Computed properties of TaSiP2 (Amm2)

TaSiP2 was modelled from ZrSiP2 (Pm) by replacing Zr by Ta.

How was it computed?
Structure relaxed by PBEsol in our DFT code. Relaxed separately: the hybrid HSE06 (our DFT code).

Computing times, on virtual CPUs of a shared AMD EPYC server
Method | k-points | One run
PBEsol (our DFT code) | 11×10×8 | 45 s on 1 CPU
r2SCAN (VASP) | 11×10×8 | not given
HSE06 (our DFT code) | 10×10×8 | 47 s on 4 CPUs
One run is the wall time to compute the 4-atom cell from scratch, at fixed geometry with those k-points, plus any analysis of its bands, orbitals and charges, which differs between methods.

The formation energy's elemental references include orthorhombic P. The plasma energy is the unscreened one, from the bands' slopes on the Fermi surface, which was sampled on a fine grid of its own, and not on the k-mesh. It is not the plasmon's energy, which is shifted by transitions between bands. Among metals that have been measured, Drude fits to optical data mostly come within 10% of such values for simple and noble metals. They are up to about 40% lower for transition metals and their compounds, and lower still for strongly correlated ones. The mean over directions is a root mean square. Spin-orbit coupling can matter with Ta: in tests on metals with 5d elements, it lowered the plasma energy by 5% typically and 17% at most. The product ρλ of resistivity and mean free path follows from the Fermi surface alone, which was sampled on a fine grid of its own, and not on the k-mesh. It assumes one mean free path λ for all electrons, and gives neither ρ nor λ by itself. The smaller it is, the less resistivity a thin film's or wire's surfaces add. As a guide to real films it is rough: among metals that have been measured, fits to resistivity against thickness match it for some, and are larger for most, at times tenfold. The mean over directions is a harmonic one. Spin-orbit coupling can matter with Ta: in tests on W and Pt, it raised ρλ by 10 to 25%. HSE06 tends to make a metal's bands too wide and its moments too large, so a GGA is often nearer to measurement.

Where are the atoms?
{"space_group": "Amm2 (No. 38)", "abc_angstrom": [3.412, 3.373, 10.652], "angles": [90, 90, 90], "sites": [["Si", "2b", 0.5, 0, 0.8348], ["P", "2a", 0, 0, 0.3444], ["P", "2b", 0.5, 0, 0.6211], ["Ta", "2a", 0, 0, 0.0254]]}

What does the calculation predict?
Property | Method and value
Formation energy (eV/atom) | PBEsol gives −0.410, HSE06 gives −0.375
Volume per atom (Å³) | PBEsol gives 15.32, HSE06 gives 15.54
Drude plasma energy (mean over directions), in eV | PBEsol gives 4.03
Resistivity times mean free path, ρλ (mean over directions), in 10⁻¹⁶ Ω m² | PBEsol gives 15.1

It has no band gap in PBEsol. It has none in HSE06 either. rVV10 in the program VASP disagrees on the formation energy, giving −0.231 eV/atom.

What is known of its stability?
At 0 K, PBEsol finds an imaginary vibration in a supercell of 256 atoms, which may only come from too few k-points, though HSE06 finds no imaginary vibration at the zone centre.